Relaxed structures: Mo3Ge

The amount of Al in Mo3Ge was varied, by putting it in place of one Ge atom in cells of 32 and 16 atoms. In each cell the atoms and the lattice relaxed.

Al substituting for Ge in Mo3Ge (Pm-3n), 12.5% Al, relaxed in r2SCAN (VASP):
{"group": "Im-3", "cell": {"a": 9.882}, "sites": [["Al", "2a", 0, 0, 0], ["Ge", "6b", 0, 0, 0.5], ["Ge", "8c", 0.25, 0.25, 0.25], ["Mo", "24g", 0, 0.2494, 0.3748], ["Mo", "24g", 0, 0.2502, 0.1248]]}

Al substituting for Ge in Mo3Ge (Pm-3n), 12.5% Al, relaxed in PBEsol (VASP):
{"group": "Im-3", "cell": {"a": 9.826}, "sites": [["Al", "2a", 0, 0, 0], ["Ge", "6b", 0, 0, 0.5], ["Ge", "8c", 0.25, 0.25, 0.25], ["Mo", "24g", 0, 0.2494, 0.3748], ["Mo", "24g", 0, 0.2502, 0.1249]]}

Al substituting for Ge in Mo3Ge (Pm-3n), 25% Al, relaxed in r2SCAN (VASP):
{"group": "Fm-3", "cell": {"a": 9.885}, "sites": [["Al", "4a", 0, 0, 0], ["Ge", "4b", 0, 0, 0.5], ["Ge", "8c", 0.25, 0.25, 0.25], ["Mo", "48h", 0, 0.2497, 0.3751]]}

Al substituting for Ge in Mo3Ge (Pm-3n), 25% Al, relaxed in PBEsol (VASP):
{"group": "Fm-3", "cell": {"a": 9.829}, "sites": [["Al", "4a", 0, 0, 0], ["Ge", "4b", 0, 0, 0.5], ["Ge", "8c", 0.25, 0.25, 0.25], ["Mo", "48h", 0, 0.2497, 0.375]]}
